Relaxed structures: TeSe

One point defect at a time was put into TeSe: Se vacancy (next to 1 Se and 1 Te); Se-on-Te antisite (next to 1 Se and 1 Te); Cu interstitial. The perfect cell has 24 atoms. Its lattice was held, and the atoms relaxed.

A neutral Se vacancy (next to 1 Se and 1 Te) in TeSe (P2), 24-atom cell, relaxed in r2SCAN+D3(BJ) (our DFT code):
23
Lattice="0 7.7103 5.425 0 7.8024 -5.5391 -8.7407 0.0461 -5.4821" pbc="T T T"
Se -7.697 7.797 -9.204
Te -5.038 8.955 -7.432
Se -7.063 4.827 -7.284
Se -6.978 3.166 -5.494
Te -4.98 6.789 -5.488
Se -7.18 10.857 -5.516
Se -3.378 7.819 -3.752
Te -5.535 11.639 -3.803
Se -7.713 7.671 -3.67
Te -5.59 4.126 -3.594
Te -0.561 8.752 -1.924
Te -4.935 8.864 -1.947
Se -2.608 4.672 -1.825
Se -2.611 12.398 -1.847
Se -2.63 3.022 -0.114
Se -2.558 10.725 -0.137
Te -0.508 14.43 -0.093
Te -0.583 6.716 0.007
Te -5.012 6.791 -0.042
Te -0.849 11.556 1.671
Te -0.972 3.811 1.783
Se -3.469 7.756 1.771
Te -0.574 8.683 3.544

A neutral Se vacancy (next to 1 Se and 1 Te) in TeSe (P2), 24-atom cell, relaxed in rVV10 (our DFT code):
23
Lattice="0 7.6173 5.5542 0 7.7252 -5.695 -8.694 0.0539 -5.6246" pbc="T T T"
Se -7.573 7.738 -9.453
Te -5.017 8.94 -7.639
Se -7.077 4.817 -7.456
Se -6.995 3.06 -5.66
Se -7.119 10.709 -5.709
Te -4.936 6.663 -5.609
Se -3.238 7.716 -3.855
Te -5.448 11.515 -3.91
Se -7.591 7.57 -3.771
Te -5.524 4.056 -3.685
Te -0.548 8.745 -1.99
Te -4.909 8.759 -2.011
Se -2.701 4.704 -1.893
Se -2.678 12.36 -1.913
Se -2.732 2.945 -0.156
Se -2.649 10.57 -0.197
Te -0.492 14.23 -0.11
Te -0.58 6.621 -0.009
Te -4.936 6.663 -0.003
Te -0.907 11.431 1.694
Te -1.01 3.781 1.803
Se -3.324 7.691 1.827
Te -0.561 8.622 3.623

A neutral Se vacancy (next to 1 Se and 1 Te) in TeSe (P2), 24-atom cell, relaxed in LDA (CP2K):
23
Lattice="0 7.2395 5.4664 0 7.3439 -5.6068 -8.2592 0.0522 -5.5366" pbc="T T T"
Se -7.112 7.392 -9.319
Te -4.803 8.573 -7.524
Se -6.774 4.599 -7.302
Se -6.728 2.824 -5.6
Se -6.78 10.072 -5.595
Te -4.719 6.261 -5.491
Se -2.986 7.314 -3.782
Te -5.081 10.942 -3.827
Se -7.121 7.204 -3.715
Te -5.182 3.841 -3.632
Te -4.714 8.359 -1.989
Te -0.548 8.413 -1.968
Se -2.587 11.819 -1.873
Se -2.639 4.556 -1.847
Se -2.665 2.764 -0.198
Se -2.561 10.019 -0.235
Te -0.501 13.495 -0.1
Te -4.728 6.271 0.039
Te -0.586 6.25 0.01
Te -0.794 10.878 1.643
Te -0.883 3.599 1.755
Se -3.049 7.302 1.793
Te -0.577 8.267 3.531

A neutral Se-on-Te antisite (next to 1 Se and 1 Te) in TeSe (P2), 24-atom cell, relaxed in r2SCAN+D3(BJ) (our DFT code):
24
Lattice="0 7.7103 5.425 0 7.8024 -5.5391 -8.7407 0.0461 -5.4821" pbc="T T T"
Se -7.7 7.848 -9.157
Se -4.818 8.672 -7.415
Se -7.099 4.762 -7.291
Se -7.06 10.813 -5.656
Se -7.067 3.071 -5.563
Te -4.922 6.853 -5.577
Se -3.337 7.796 -3.75
Te -5.474 11.657 -3.758
Te -5.453 3.916 -3.681
Se -7.696 7.8 -3.712
Te -4.923 8.778 -1.93
Te -0.59 8.788 -1.919
Se -2.7 12.508 -1.86
Se -7.083 4.736 -1.809
Se -2.702 4.755 -1.805
Se -2.716 3.049 -0.093
Se -2.722 10.804 -0.14
Te -4.913 6.773 0.014
Te -0.596 6.781 0.007
Te -0.528 14.521 -0.047
Te -1.083 11.613 1.74
Te -1.091 3.855 1.786
Se -3.336 7.734 1.852
Te -0.537 8.731 3.574

A neutral Se-on-Te antisite (next to 1 Se and 1 Te) in TeSe (P2), 24-atom cell, relaxed in rVV10 (our DFT code):
24
Lattice="0 7.6173 5.5542 0 7.7252 -5.695 -8.694 0.0539 -5.6246" pbc="T T T"
Se -7.582 7.763 -9.418
Se -4.821 8.645 -7.621
Se -7.094 4.785 -7.488
Se -7.065 10.648 -5.822
Se -7.067 3.015 -5.722
Te -4.91 6.757 -5.722
Se -3.249 7.724 -3.855
Te -5.406 11.535 -3.876
Te -5.376 3.865 -3.786
Se -7.589 7.721 -3.82
Te -4.911 8.728 -1.998
Te -0.582 8.729 -1.992
Se -7.072 4.718 -1.862
Se -2.728 12.426 -1.922
Se -2.737 4.731 -1.846
Se -2.744 10.641 -0.168
Se -2.735 2.954 -0.093
Te -0.54 14.316 -0.068
Te -4.906 6.656 0.004
Te -0.606 6.665 0
Te -1.046 3.816 1.829
Te -1.043 11.482 1.769
Se -3.273 7.661 1.891
Te -0.551 8.667 3.649

A neutral Se-on-Te antisite (next to 1 Se and 1 Te) in TeSe (P2), 24-atom cell, relaxed in LDA (CP2K):
24
Lattice="0 7.2395 5.4664 0 7.3439 -5.6068 -8.2592 0.0522 -5.5366" pbc="T T T"
Se -7.12 7.375 -9.274
Se -4.621 8.274 -7.513
Se -6.774 4.602 -7.36
Se -6.749 2.829 -5.651
Se -6.752 10.052 -5.747
Te -4.699 6.376 -5.615
Se -7.141 7.351 -3.763
Se -3.006 7.354 -3.794
Te -5.065 10.962 -3.819
Te -5.03 3.659 -3.727
Te -0.583 8.348 -1.977
Te -4.701 8.354 -1.981
Se -2.626 11.877 -1.885
Se -6.75 4.502 -1.819
Se -2.638 4.532 -1.802
Se -2.642 10.087 -0.19
Se -2.635 2.754 -0.104
Te -0.542 13.558 -0.055
Te -4.703 6.268 0.016
Te -0.619 6.286 0.015
Te -0.917 10.913 1.738
Te -0.917 3.63 1.8
Se -3.057 7.285 1.875
Te -0.563 8.295 3.578

A neutral Cu interstitial in TeSe (P2), 24-atom cell, relaxed in r2SCAN+D3(BJ) (our DFT code):
25
Lattice="0 7.7103 5.425 0 7.8024 -5.5391 -8.7407 0.0461 -5.4821" pbc="T T T"
Se -7.783 7.828 -9.05
Te -5.09 9.115 -7.455
Se -6.924 4.907 -7.3
Se -6.936 3.196 -5.615
Se -7.01 10.943 -5.632
Te -4.804 7.006 -5.533
Te -5.283 11.796 -3.754
Te -5.319 3.984 -3.713
Se -3.265 7.961 -3.66
Se -7.797 7.7 -3.649
Se -2.655 12.363 -2.068
Te -4.954 8.906 -1.944
Se -7.076 4.798 -1.824
Se -2.69 4.762 -1.793
Te -0.647 8.807 -1.808
Cu -2.682 14.676 -1.77
Se -2.711 3.036 -0.107
Te -5.095 6.795 -0.087
Te -0.652 6.703 0.048
Te -0.591 14.297 0.115
Se -2.704 10.57 0.192
Te -0.984 3.787 1.69
Se -3.544 7.901 1.708
Te -1.05 11.502 1.853
Te -0.646 8.562 3.7

A neutral Cu interstitial in TeSe (P2), 24-atom cell, relaxed in rVV10 (our DFT code):
25
Lattice="0 7.6173 5.5542 0 7.7252 -5.695 -8.694 0.0539 -5.6246" pbc="T T T"
Se -7.629 7.76 -9.305
Te -5.051 9.019 -7.653
Se -6.982 4.909 -7.485
Se -6.968 3.123 -5.76
Se -7.068 10.769 -5.822
Te -4.844 6.859 -5.647
Te -5.282 11.64 -3.865
Te -5.29 3.971 -3.8
Se -7.63 7.671 -3.759
Se -3.208 7.838 -3.749
Se -2.677 12.177 -2.119
Te -4.946 8.832 -1.99
Se -7.115 4.814 -1.869
Te -0.625 8.742 -1.891
Se -2.718 4.769 -1.839
Cu -2.692 14.528 -1.805
Se -2.731 2.964 -0.125
Te -5.056 6.656 -0.077
Te -0.608 6.606 0.045
Se -2.722 10.43 0.133
Te -0.579 14.162 0.067
Te -0.92 3.738 1.723
Se -3.415 7.804 1.724
Te -0.996 11.408 1.855
Te -0.614 8.58 3.755

A neutral Cu interstitial in TeSe (P2), 24-atom cell, relaxed in LDA (CP2K):
25
Lattice="0 7.2395 5.4664 0 7.3439 -5.6068 -8.2592 0.0522 -5.5366" pbc="T T T"
Se -7.162 7.344 -9.161
Te -4.782 8.584 -7.551
Se -6.708 4.75 -7.355
Se -6.754 10.199 -5.754
Se -6.672 2.948 -5.691
Te -4.653 6.462 -5.511
Te -4.968 11.06 -3.809
Te -4.968 3.793 -3.736
Se -7.158 7.306 -3.676
Se -2.954 7.433 -3.671
Se -2.568 11.554 -2.057
Te -4.73 8.455 -1.97
Te -0.607 8.354 -1.88
Se -6.807 4.644 -1.832
Se -2.633 4.573 -1.795
Cu -2.645 13.86 -1.747
Se -2.644 2.769 -0.134
Te -4.815 6.269 -0.068
Te -0.588 6.227 0.057
Se -2.631 9.877 0.062
Te -0.608 13.427 0.072
Te -0.796 3.545 1.697
Se -3.114 7.384 1.655
Te -0.875 10.837 1.811
Te -0.607 8.243 3.688
